Relaxed structures: WMoS4

One point defect at a time was put into WMoS4: Mo vacancy; S interstitial; Mo interstitial. The perfect cell has 48 atoms. Its lattice was held, and the atoms relaxed.

WMoS4 (P-3m1), relaxed in PBE+D3(BJ):
{"group": "P-3m1", "cell": {"a": 3.152, "c": 24.232}, "sites": [["Mo", "2d", "1/3", "2/3", 0.8753], ["S", "2d", "1/3", "2/3", 0.0601], ["S", "2d", "1/3", "2/3", 0.1893], ["S", "2d", "1/3", "2/3", 0.5603], ["S", "2d", "1/3", "2/3", 0.6903], ["W", "2d", "1/3", "2/3", 0.3747]]}

A neutral Mo vacancy in WMoS4 (P-3m1), 48-atom cell, spin-polarized, relaxed in PBE+D3(BJ):
{"group": "P3m1", "cell": {"a": 6.304, "c": 24.232}, "sites": [["Mo", "1c", "2/3", "1/3", 0.1245], ["Mo", "3d", 0.1666, 0.3333, 0.1244], ["Mo", "3d", 0.3281, 0.1641, 0.8754], ["S", "1b", "1/3", "2/3", 0.0598], ["S", "1b", "1/3", "2/3", 0.189], ["S", "1b", "1/3", "2/3", 0.5605], ["S", "1b", "1/3", "2/3", 0.6905], ["S", "1c", "2/3", "1/3", 0.3098], ["S", "1c", "2/3", "1/3", 0.4398], ["S", "1c", "2/3", "1/3", 0.8114], ["S", "1c", "2/3", "1/3", 0.9394], ["S", "3d", 0.1665, 0.3329, 0.8118], ["S", "3d", 0.1667, 0.3333, 0.3098], ["S", "3d", 0.1667, 0.3333, 0.4398], ["S", "3d", 0.1667, 0.3334, 0.9388], ["S", "3d", 0.3333, 0.1666, 0.5605], ["S", "3d", 0.3333, 0.1666, 0.0597], ["S", "3d", 0.3333, 0.1667, 0.189], ["S", "3d", 0.3333, 0.1667, 0.6905], ["W", "1b", "1/3", "2/3", 0.3748], ["W", "1c", "2/3", "1/3", 0.6254], ["W", "3d", 0.1667, 0.3333, 0.6255], ["W", "3d", 0.3333, 0.1667, 0.3748]]}

A neutral S interstitial in WMoS4 (P-3m1), 48-atom cell, relaxed in PBE+D3(BJ):
49
Lattice="6.3035 0 0 -3.1518 5.459 0 0 0 24.2317" pbc="T T T"
S 1.61 0.852 1.559
S 4.763 0.852 1.559
S 0.035 3.582 1.563
S 3.186 3.583 1.559
Mo 0.035 1.762 3.112
Mo 3.186 1.763 3.111
Mo -1.542 4.492 3.112
Mo 1.611 4.492 3.112
S 1.611 0.853 4.664
S 4.762 0.853 4.664
S 0.034 3.582 4.665
S 3.186 3.582 4.664
S 0.03 1.765 7.288
S 3.182 1.765 7.287
S -1.546 4.495 7.288
S 1.606 4.495 7.288
W 1.606 0.855 8.851
W 4.758 0.855 8.851
W 0.03 3.585 8.852
W 3.182 3.585 8.851
S 0.03 1.765 10.416
S 3.182 1.765 10.415
S -1.547 4.495 10.416
S 1.606 4.495 10.416
S 1.609 0.86 13.047
S 4.749 0.86 13.047
S 0.027 3.586 13.039
S 3.179 3.58 13.047
W 0.028 1.771 14.604
W 3.179 1.767 14.627
W -1.545 4.494 14.605
W 1.6 4.494 14.604
S 1.574 0.84 16.167
S 4.785 0.84 16.166
S 0.028 3.586 16.201
S 3.179 3.62 16.167
S 3.184 1.764 18.311
S 0.037 1.746 20.032
S -1.552 4.498 20.032
S 1.626 4.498 20.032
S 3.188 1.762 20.207
Mo 1.578 0.831 21.64
Mo 4.799 0.832 21.639
Mo 0.037 3.581 21.585
Mo 3.188 3.621 21.64
S 0.037 1.785 23.183
S 3.189 1.761 23.165
S -1.518 4.479 23.183
S 1.592 4.479 23.183

A neutral Mo interstitial in WMoS4 (P-3m1), 48-atom cell, spin-polarized, relaxed in PBE+D3(BJ):
{"group": "P3m1", "cell": {"a": 6.304, "c": 24.232}, "sites": [["Mo", "1c", "2/3", "1/3", 0.1227], ["Mo", "1c", "2/3", "1/3", 0.7487], ["Mo", "1c", "2/3", "1/3", 0.8732], ["Mo", "3d", 0.1628, 0.3256, 0.8744], ["Mo", "3d", 0.1667, 0.3333, 0.1227], ["S", "1a", 0, 0, 0.8086], ["S", "1a", 0, 0, 0.9403], ["S", "1b", "1/3", "2/3", 0.0581], ["S", "1b", "1/3", "2/3", 0.1872], ["S", "1b", "1/3", "2/3", 0.5548], ["S", "1b", "1/3", "2/3", 0.6872], ["S", "1c", "2/3", "1/3", 0.3067], ["S", "1c", "2/3", "1/3", 0.4368], ["S", "3d", 0.0094, 0.5047, 0.8085], ["S", "3d", 0.1666, 0.3332, 0.4368], ["S", "3d", 0.1667, 0.3334, 0.3067], ["S", "3d", 0.3248, 0.1624, 0.687], ["S", "3d", 0.3333, 0.1666, 0.1873], ["S", "3d", 0.3334, 0.1667, 0.0582], ["S", "3d", 0.3353, 0.1677, 0.5567], ["S", "3d", 0.5014, 0.0027, 0.9381], ["W", "1b", "1/3", "2/3", 0.3718], ["W", "1c", "2/3", "1/3", 0.6218], ["W", "3d", 0.1698, 0.3397, 0.6212], ["W", "3d", 0.3335, 0.1667, 0.3717]]}
